Computed properties of La2Sc4As2S (Cm)

This crystal was modelled from Sc6As2S (C2/m) by replacing 33.3% of the Sc by La in an ordered pattern.

How was it computed?
We optimised the atoms and lattice with plane-wave r2SCAN, keeping the symmetry. For comparison we relaxed it with PBEsol and the machine-learned potential SevenNet-l3i5.

Computing times, on virtual CPUs of a shared AMD EPYC server
Method | k-points | One run
r2SCAN | 9×9×4 | 3.1 min on 2 CPUs
PBEsol | 9×9×4 | 3.1 min on 1 CPU
r2SCAN+rVV10 | 9×9×4 | 1.9 min on 2 CPUs
SevenNet-l3i5 | n/a | under 1 s on 1 CPU
One run is the wall time to compute the 9-atom cell from scratch, at fixed geometry with those k-points, plus any analysis of its bands, orbitals and charges, which differs between methods.

The formation energy's elemental references include the S8 molecule. The density of states is a broadened average over interpolated bands, and can be 20% or more from the value at the Fermi level itself.

Where are the atoms?
The crystal is monoclinic (Cm). Its primitive cell in extended XYZ format, in Å:
9
Lattice="6.2143 -1.9343 -0.1356 6.2143 1.9343 -0.1356 -0.2327 0 9.0682" pbc="T T T"
S 0.094 0 8.908
Sc 0.974 0 2.29
Sc 11.15 0 6.474
Sc 7.939 0 8.334
Sc 4.076 0 3.964
La 4.627 0 0.586
La 7.586 0 4.861
As 3.036 0 6.792
As 9.069 0 2.047

What does the calculation predict?
Formation energy (eV/atom): r2SCAN gives −1.161, PBEsol gives −1.062, SevenNet-l3i5 gives −1.028
Volume per atom (Å³): r2SCAN gives 24.21, PBEsol gives 23.06, SevenNet-l3i5 gives 24.15
Bulk modulus (GPa): r2SCAN gives 57, PBEsol gives 61, SevenNet-l3i5 gives 62
Density of states within 0.4 eV of E_F (states/eV per atom): r2SCAN gives 0.91, PBEsol gives 0.98
Shear modulus (GPa): r2SCAN gives 32, PBEsol gives 33, SevenNet-l3i5 gives 24

It has no band gap in r2SCAN.

What is known of its stability?
At 0 K, PBEsol finds no imaginary vibration at the zone centre. Its r2SCAN energy of mixing from Sc6As2S and La6As2S in the C2/m structure is +86 meV/atom.